Computed properties of TiMoHfC3 (P3m1)

TiMoHfC3 was built from TiMoSiC3 (P3m1; itself made from SiC by substitution) by replacing Si by Hf.

Method
We optimised the atoms and lattice with plane-wave r2SCAN in our DFT code, keeping the symmetry. For comparison we relaxed it with the hybrid HSE06 (our DFT code) and PBEsol (our DFT code).

Computing times, on virtual CPUs of a shared AMD EPYC server
Method | k-points | One run
r2SCAN (our DFT code) | 11×11×2 | 74 s on 1 CPU
PBEsol (our DFT code) | 11×11×2 | 43 s on 1 CPU
LAK (VASP) | 11×11×2 | not given
MS-B86bl (VASP) | 11×11×2 | not given
HSE06 (our DFT code) | 10×10×2 | 94 s on 6 CPUs
sX-LDA (VASP) | 10×10×2 | not given
One run is the wall time to compute the 12-atom cell from scratch, at fixed geometry with those k-points, plus any analysis of its bands, orbitals and charges, which differs between methods. sX-LDA (VASP) takes its exact exchange from every second k-point along each axis.

The formation energy's elemental references include diamond-cubic C. HSE06 tends to make a metal's bands too wide and its moments too large, so a GGA is often nearer to measurement. The density of states is a broadened average over interpolated bands, and can be 20% or more from the value at the Fermi level itself.

Structure
The crystal is trigonal, P3m1 (No. 156), with a = 3.484 Å, c = 15.617 Å. Its sites are C 1a (0, 0, 0.8731), 1a (0, 0, 0.3551), 1b (1/3, 2/3, 0.7062), 1c (2/3, 1/3, 0.2190), 1c (2/3, 1/3, 0.5101), 1b (1/3, 2/3, 0.0546); Hf 1c (2/3, 1/3, 0.6567), 1a (0, 0, 0.0112); Ti 1b (1/3, 2/3, 0.8361), 1b (1/3, 2/3, 0.1840); Mo 1c (2/3, 1/3, 0.3537), 1a (0, 0, 0.4865).

Stability
At 0 K, r2SCAN finds no imaginary vibration at the zone centre.

Properties
Formation energy (eV/atom): r2SCAN gives −0.236, HSE06 gives −0.129, PBEsol gives −0.065
Volume per atom (Å³): r2SCAN gives 13.68, HSE06 gives 13.56, PBEsol gives 13.38
Bulk modulus (GPa): PBEsol gives 183
Density of states within 0.4 eV of E_F (states/eV per atom): r2SCAN gives 0.33, HSE06 gives 0.25, PBEsol gives 0.38
Highest phonon at Γ (cm⁻¹): r2SCAN gives 726, PBEsol gives 700

It has no band gap in r2SCAN. It has none in HSE06 or sX-LDA either.